HfMg2B6 (R-3m)

This crystal was modelled from MgB2 (P6/mmm) by replacing 33.3% of the Mg by Hf in an ordered pattern.

The geometry is from PBEsol (VASP, 520 eV cutoff) under symmetry constraints. Values from the machine-learned potential PET-OMAD-S follow a separate relaxation.

Computing times, on virtual CPUs of a shared server
Method | k-points | One run
PBEsol (VASP) | 7×7×7 | 93 s on 1 CPU
r2SCAN (VASP) | 7×7×7 | 4.2 min on 1 CPU
PET-OMAD-S | n/a | under 1 s on 1 CPU
One run is the wall time to compute the 9-atom cell from scratch, at fixed geometry with those k-points, plus any analysis of its bands, orbitals and charges, which differs between methods.

The thermal expansion is from quasi-harmonic theory to first order, for the perfect crystal. Against 85 measured crystals, PBEsol's mean coefficient was typically 8% off in insulators and 12% in metals, mostly too low, and one time in ten a quarter off or more. The phonons were computed in supercells, with k-meshes of their own and a smearing of 0.3 eV. The learned potential's expansion is only a rough guide: typically 10% off PBEsol's, and at times a third or more. A metal's electrons add a small part, which the learned potential leaves out. The heat capacity is that of harmonic phonons and any free electrons at the static lattice, with the work of expansion. Against 97 measured crystals, PBEsol's heat capacity was typically 1.5% off, and one time in ten 5% or more.

The crystal is trigonal (R-3m). Its primitive cell in POSCAR format:
HfMg2B6
1.0
3.0945 0 3.4725
-1.5473 2.6799 3.4725
-1.5473 -2.6799 3.4725
B Hf Mg
6 1 2
Direct
0.5 0.1643 0.8357
0.8357 0.5 0.1643
0.1643 0.8357 0.5
0.1643 0.5 0.8357
0.5 0.8357 0.1643
0.8357 0.1643 0.5
0 0 0
0.3339 0.3339 0.3339
0.6661 0.6661 0.6661

Property | PBEsol | PET-OMAD-S
Formation energy (eV/atom) | −0.388 | −0.397
Volume per atom (Å³) | 9.60 | 9.59
Mean linear thermal expansion coefficient at 300 K (10⁻⁶/K) | 6.70 | 7.67
Heat capacity at constant pressure at 300 K (J/(K·mol of atoms)) | 16.5 | 16.4

It has no band gap in PBEsol, and the states at the Fermi level are mainly B p and Hf d.

At 0 K, PBEsol finds no imaginary vibration at the zone centre. Its PBEsol energy of mixing from MgB2 and HfB2 in the P6/mmm structure is +70 meV/atom.